Computed properties of MgCdSn2O4 (Pm)

This crystal was derived from MgCdZn2O4 (Pm; itself made from ZnO by substitution) by replacing Zn by Sn.

We optimised the atoms and lattice with plane-wave PBEsol in VASP, keeping the symmetry. We then ran the hybrid PBE0@PBE (GPAW) on the result. For comparison we relaxed it with the machine-learned potential MACE-MPA-0.

Computing times, on virtual CPUs of a shared server
Method | k-points | One run
PBEsol (VASP) | 7×12×7 | not given
mBJ (VASP) | 7×12×7 | not given
PBE0@PBE (GPAW) | 4×7×4 | 12 min on 8 CPUs
MACE-MPA-0 | n/a | under 1 s on 1 CPU
One run is the wall time to compute the 8-atom cell from scratch, at fixed geometry with those k-points, plus any analysis of its bands, orbitals and charges, which differs between methods.

An atom moved by 1.1 Å as the cell relaxed, so its bonds may not be those that it was built with. The PBE0@PBE k-mesh misses a band edge, which was reached by a step of 0.15 eV along the PBEsol bands. In PBEsol, the conduction edge lies off the points of symmetry and was only roughly located, which at times puts the electron mass 10% or more off. In PBEsol, the valence edge lies off the points of symmetry and was only roughly located, which at times puts the hole mass 10% or more off.

Property | Method and value
Band gap (eV) | PBEsol gives 0.78, PBE0@PBE gives 2.09
Formation energy (eV/atom) | PBEsol gives −1.507
Volume per atom (Å³) | PBEsol gives 15.99, MACE-MPA-0 gives 16.46
Bulk modulus (GPa) | MACE-MPA-0 gives 49
Harmonic-mean electron mass (m_e) | PBEsol gives 0.535
Harmonic-mean hole mass (m_e) | PBEsol gives 1.67

In PBEsol the gap is indirect; the valence edge is mainly O p and Sn s.

At 0 K, MACE-MPA-0 finds no imaginary vibration in a supercell of 64 atoms.

data_MgCdSn2O4
_symmetry_space_group_name_H-M 'Pm'
_symmetry_Int_Tables_number 6
_cell_length_a 5.806
_cell_length_b 3.477
_cell_length_c 6.339
_cell_angle_alpha 90
_cell_angle_beta 91.55
_cell_angle_gamma 90
loop_
_atom_site_label
_atom_site_fract_x
_atom_site_fract_y
_atom_site_fract_z
O1 0.9483 0.5 0.8681
O2 0.6951 0 0.6335
O3 0.1009 0 0.294
O4 0.6379 0.5 0.1798
Mg1 0.98 0.5 0.1844
Sn1 0.5723 0.5 0.8312
Sn2 0.0638 0 0.6783
Cd1 0.4804 0 0.3308